Orthorhombic Ag2PbTe3 from first principles

This crystal was derived from Ag2GeTe3 (Cmc21) by replacing Ge by Pb.

VASP relaxed the cell in PBEsol, with PBE PAW potentials (Ag, Te, Pb_d), a 500 eV cutoff, Gaussian smearing of 0.1 eV. That geometry also served for MVS (VASP). A copy was also relaxed with the machine-learned potential SevenNet-0.

Computing times, on virtual CPUs of a shared Intel Xeon server
Method | k-points | One run
PBEsol (VASP) | 5×5×5 | 4.5 min on 2 CPUs
r2SCAN (VASP) | 5×5×5 | 4.6 min on 6 CPUs
MVS (VASP) | 5×5×5 | 3.1 min on 6 CPUs
HSE06 (VASP) | 3×3×3 | 12 min on 16 CPUs
SevenNet-0 | n/a | under 1 s on 1 CPU
One run is the wall time to compute the 12-atom cell from scratch, at fixed geometry with those k-points, plus any analysis of its bands, orbitals and charges, which differs between methods.

MVS is the meta-GGA “made very simple”, a forerunner of SCAN. The density of states is a broadened average over interpolated bands, and can be 20% or more from the value at the Fermi level itself.

{"space_group": "Cmc21 (No. 36)", "abc_angstrom": [13.66, 7.777, 7.554], "angles": [90, 90, 90], "sites": [["Pb", "4a", 0, 0.676, 0.4842], ["Ag", "8b", 0.3305, 0.3356, 0.0002], ["Te", "4a", 0, 0.3089, 0.3793], ["Te", "8b", 0.3228, 0.342, 0.36]]}

At 0 K, SevenNet-0 finds no imaginary vibration at the zone centre.

Property | PBEsol | SevenNet-0 | MVS
Formation energy (eV/atom) | 0.007 | −0.108 | n/a
Volume per atom (Å³) | 33.44 | 36.44 | n/a
Bulk modulus (GPa) | n/a | 31 | n/a
Density of states within 0.4 eV of E_F (states/eV per atom) | 0.58 | n/a | 0.39

It has no band gap in PBEsol, and the states at the Fermi level are mainly Te p and Ag d.